Relaxed structures: LaBr2

In LaBr2, one La atom in 8 was replaced by Sc, Ti or Sr. All runs used one cell of 24 atoms, in which the atoms and the lattice relaxed.

Sc substituting for La in LaBr2 (P63/mmc), 1 in 8, relaxed in PBE+D3(BJ) (VASP):
{"group": "P-6m2", "cell": {"a": 8.052, "c": 13.631}, "sites": [["Br", "2h", "1/3", "2/3", 0.3591], ["Br", "2i", "2/3", "1/3", 0.1445], ["Br", "6n", 0.1668, 0.3336, 0.1416], ["Br", "6n", 0.3034, 0.1517, 0.3675], ["La", "1a", 0, 0, 0], ["La", "3j", 0.5006, 0.0012, 0], ["La", "3k", 0.5024, 0.0048, 0.5], ["Sc", "1b", 0, 0, 0.5]]}

Sr substituting for La in LaBr2 (P63/mmc), 1 in 8, relaxed in PBE+D3(BJ) (VASP):
{"group": "P-6m2", "cell": {"a": 8.205, "c": 13.627}, "sites": [["Br", "2h", "1/3", "2/3", 0.3632], ["Br", "2i", "2/3", "1/3", 0.1395], ["Br", "6n", 0.1668, 0.3336, 0.1395], ["Br", "6n", 0.3333, 0.1666, 0.3601], ["La", "1a", 0, 0, 0], ["La", "3j", 0.5, 0, 0], ["La", "3k", 0.5055, 0.0111, 0.5], ["Sr", "1b", 0, 0, 0.5]]}
